Relaxed structures: Ta2O5

The amount of N in strained Ta2O5 was varied, by putting it in place of one O atom (site 3 of 3) in cells of 28, 14 and 7 atoms. In each cell the atoms and the lattice normal to the strained plane relaxed.

Ta2O5 (Cmmm), under +0.8% of biaxial strain in the (001) plane, relaxed in PBEsol:
{"group": "Cmmm", "cell": {"a": 3.87, "b": 13.112, "c": 3.857}, "sites": [["O", "2a", 0, 0, 0], ["O", "4i", 0, 0.3148, 0], ["O", "4j", 0, 0.1496, 0.5], ["Ta", "4i", 0, 0.146, 0]]}

N substituting for O (site 3 of 3) in Ta2O5 (Cmmm), under +0.8% of biaxial strain in the (001) plane, 5% N, spin-polarized, relaxed in PBEsol:
{"group": "C2/m", "cell": {"a": 8.644, "b": 13.112, "c": 7.74, "beta": 116.61}, "sites": [["N", "2d", 0, 0.5, 0.5], ["O", "2b", 0, 0.5, 0], ["O", "4g", 0, 0.1846, 0], ["O", "4h", 0, 0.1806, 0.5], ["O", "4i", 0.0017, 0, 0.7553], ["O", "8j", 0.002, 0.3116, 0.2495], ["O", "8j", 0.2492, 0.3551, 0.6259], ["O", "8j", 0.2495, 0.351, 0.1236], ["Ta", "4g", 0, 0.3539, 0], ["Ta", "4h", 0, 0.3517, 0.5], ["Ta", "8j", 0.0017, 0.1455, 0.7516]]}

N substituting for O (site 3 of 3) in Ta2O5 (Cmmm), under +0.8% of biaxial strain in the (001) plane, 10% N, spin-polarized, relaxed in PBEsol:
{"group": "C2/m", "cell": {"a": 7.74, "b": 7.74, "c": 6.836, "beta": 106.45}, "sites": [["N", "2c", 0, 0, 0.5], ["O", "2d", 0, 0.5, 0.5], ["O", "4i", 0.1546, 0.5, 0.1241], ["O", "4i", 0.1602, 0, 0.1326], ["O", "8j", 0.0714, 0.2493, 0.7886], ["Ta", "4i", 0.0728, 0.5, 0.7912], ["Ta", "4i", 0.074, 0, 0.7956]]}

N substituting for O (site 3 of 3) in Ta2O5 (Cmmm), under +0.8% of biaxial strain in the (001) plane, 20% N, spin-polarized, relaxed in PBEsol:
7
Lattice="0 0 3.8854 3.8702 0 0 -1.9351 6.5559 0" pbc="T T T"
O 2.903 0.847 0
Ta 0.968 1.358 0
N 0.968 3.278 0
Ta 0.968 5.198 0
O -0.968 5.709 0
O 0.968 1.439 1.943
O 0.968 5.117 1.943
